Relaxed structures: VNbO4

One point defect at a time was put into VNbO4: O vacancy (3-fold site); V vacancy. The perfect cell has 24 atoms. Its lattice was held, and the atoms relaxed.

VNbO4 (C2/c), spin-polarized, relaxed in HSE06:
{"group": "C2/c", "cell": {"a": 6.56, "b": 10.295, "c": 4.854, "beta": 132.45}, "sites": [["Nb", "4e", 0, 0.3819, 0.25], ["O", "8f", 0.2293, 0.4588, 0.1799], ["O", "8f", 0.2435, 0.2866, 0.7328], ["V", "4e", 0, 0.154, 0.75]]}

VNbO4 (C2/c), spin-polarized, relaxed in PBEsol:
{"group": "C2/c", "cell": {"a": 6.239, "b": 9.99, "c": 4.806, "beta": 128.5}, "sites": [["Nb", "4e", 0, 0.135, 0.75], ["O", "8f", 0.1498, 0.2936, 0.1233], ["O", "8f", 0.2271, 0.0375, 0.2455], ["V", "4e", 0, 0.4214, 0.25]]}

A neutral O vacancy (3-fold site) in VNbO4 (C2/c), 24-atom cell, spin-polarized, relaxed in HSE06:
23
Lattice="-6.5605 0 0.0131 0.0027 -5.1473 3.5817 0.0027 5.1473 3.5817" pbc="T T T"
O -5.766 -0.397 0.828
O -2.44 -0.374 0.822
V -4.116 0.948 0.876
Nb -2.333 -1.234 2.633
O -1.063 0.533 2.565
V -5.499 -1.376 2.653
O -4.065 0.236 2.695
O -0.795 2.99 2.799
O -4.09 2.935 2.981
O -0.709 -2.146 3.074
O -2.594 -2.93 4.301
Nb -0.845 -3.808 4.357
O -5.755 -0.337 4.443
O -2.426 -0.279 4.435
V -0.832 1.149 4.404
Nb -4.084 1.257 4.384
O -5.628 -2.963 4.641
O -5.661 2.142 4.84
O -2.519 2.208 4.939
Nb -5.725 -1.23 6.171
V -2.474 -1.075 6.195
O -4.119 0.331 6.184
O -0.782 0.398 6.238

A neutral O vacancy (3-fold site) in VNbO4 (C2/c), 24-atom cell, spin-polarized, relaxed in PBEsol:
23
Lattice="-6.2377 0 -0.103 0.0654 -4.995 3.763 0.0654 4.995 3.763" pbc="T T T"
O -5.554 -0.39 0.677
O -2.262 -0.344 0.794
V -3.951 0.838 0.797
V -5.381 -1.088 2.468
Nb -2.21 -1.237 2.716
O -3.799 0.249 2.663
O -0.792 0.364 2.67
O -0.804 2.819 3.128
O -3.744 2.851 3.211
O -0.53 -2.062 3.421
O -2.506 -2.855 4.387
Nb -0.719 -3.764 4.476
O -5.289 -0.315 4.463
V -0.688 1.147 4.516
Nb -3.815 1.273 4.515
O -2.259 -0.264 4.597
O -5.245 -2.922 5.09
O -5.378 2.182 5.142
O -2.196 2.143 5.3
Nb -5.336 -1.249 6.238
V -2.212 -0.977 6.444
O -3.859 0.324 6.428
O -0.6 0.342 6.423

A neutral O vacancy (3-fold site) in VNbO4 (C2/c), 24-atom cell, spin-polarized, relaxed in r2SCAN:
23
Lattice="-6.5439 0 -0.0148 0.0179 -5.116 3.6118 0.0179 5.116 3.6118" pbc="T T T"
O -5.775 -0.389 0.814
O -2.404 -0.379 0.782
V -4.098 0.952 0.852
V -5.485 -1.337 2.598
Nb -2.344 -1.234 2.609
O -1.052 0.507 2.569
O -4.029 0.226 2.658
O -0.798 2.947 2.888
O -4.052 2.914 3.049
O -0.685 -2.103 3.147
Nb -0.815 -3.801 4.363
O -2.58 -2.901 4.387
O -5.678 -0.333 4.409
O -2.433 -0.277 4.447
V -0.81 1.163 4.395
Nb -4.06 1.275 4.411
O -5.589 -2.942 4.738
O -5.667 2.144 4.904
O -2.446 2.185 5.025
Nb -5.689 -1.235 6.161
V -2.438 -1.093 6.197
O -4.103 0.325 6.232
O -0.73 0.38 6.242

A neutral V vacancy in VNbO4 (C2/c), 24-atom cell, spin-polarized, relaxed in HSE06:
23
Lattice="-6.5605 0 0.0131 0.0027 -5.1473 3.5817 0.0027 5.1473 3.5817" pbc="T T T"
O -5.938 -0.482 0.909
O -2.262 -0.482 0.898
O -4.237 -2.096 2.321
O -1.088 3.103 2.505
V -5.622 -0.922 2.554
O -0.98 0.482 2.683
Nb -2.413 -1.346 2.787
O -0.548 -2.044 2.871
O -3.991 0.232 2.911
O -3.959 3.052 3.068
O -2.457 -2.916 4.002
O -5.887 2.058 4.122
O -5.895 -0.41 4.423
Nb -0.817 -3.669 4.479
O -2.299 -0.41 4.548
V -0.817 1.023 4.479
Nb -4.097 1.282 4.485
O -2.307 2.058 4.848
O -5.737 -2.916 4.969
O -4.203 0.232 6.06
Nb -5.781 -1.346 6.184
O -0.653 0.482 6.275
V -2.572 -0.922 6.416

A neutral V vacancy in VNbO4 (C2/c), 24-atom cell, spin-polarized, relaxed in PBEsol:
23
Lattice="-6.2377 0 -0.103 0.0654 -4.995 3.763 0.0654 4.995 3.763" pbc="T T T"
O -5.701 -0.421 0.852
O -2.063 -0.421 0.901
O -4.067 -2.058 2.22
O -1.096 2.968 2.433
V -5.318 -0.781 2.529
Nb -2.279 -1.33 2.887
O -3.7 0.262 2.875
O -0.87 0.393 2.854
O -0.365 -2.027 3.186
O -3.632 2.937 3.296
O -2.386 -2.863 4.08
O -5.612 2.036 4.141
O -5.341 -0.374 4.552
Nb -3.817 1.202 4.639
Nb -0.698 -3.551 4.691
O -2.293 -0.374 4.727
V -0.698 0.905 4.691
O -2.022 2.036 5.138
O -5.248 -2.863 5.199
Nb -5.354 -1.33 6.392
O -3.934 0.262 6.404
O -0.525 0.393 6.528
V -2.316 -0.781 6.75

A neutral V vacancy in VNbO4 (C2/c), 24-atom cell, spin-polarized, relaxed in r2SCAN:
23
Lattice="-6.5439 0 -0.0148 0.0179 -5.116 3.6118 0.0179 5.116 3.6118" pbc="T T T"
O -5.957 -0.46 0.888
O -2.213 -0.46 0.899
O -4.239 -2.095 2.291
V -5.61 -0.901 2.54
O -1.095 3.065 2.462
O -0.952 0.453 2.726
Nb -2.419 -1.345 2.804
O -3.944 0.251 2.86
O -0.515 -2.051 2.952
O -3.914 3.021 3.108
O -2.472 -2.917 4.01
O -5.871 2.066 4.118
O -5.782 -0.389 4.425
Nb -0.796 -3.649 4.513
V -0.796 1.028 4.513
Nb -4.068 1.241 4.505
O -2.353 -0.389 4.586
O -2.264 2.066 4.893
O -5.663 -2.917 5.001
Nb -5.716 -1.345 6.207
O -4.191 0.251 6.151
O -0.639 0.453 6.3
V -2.525 -0.901 6.471
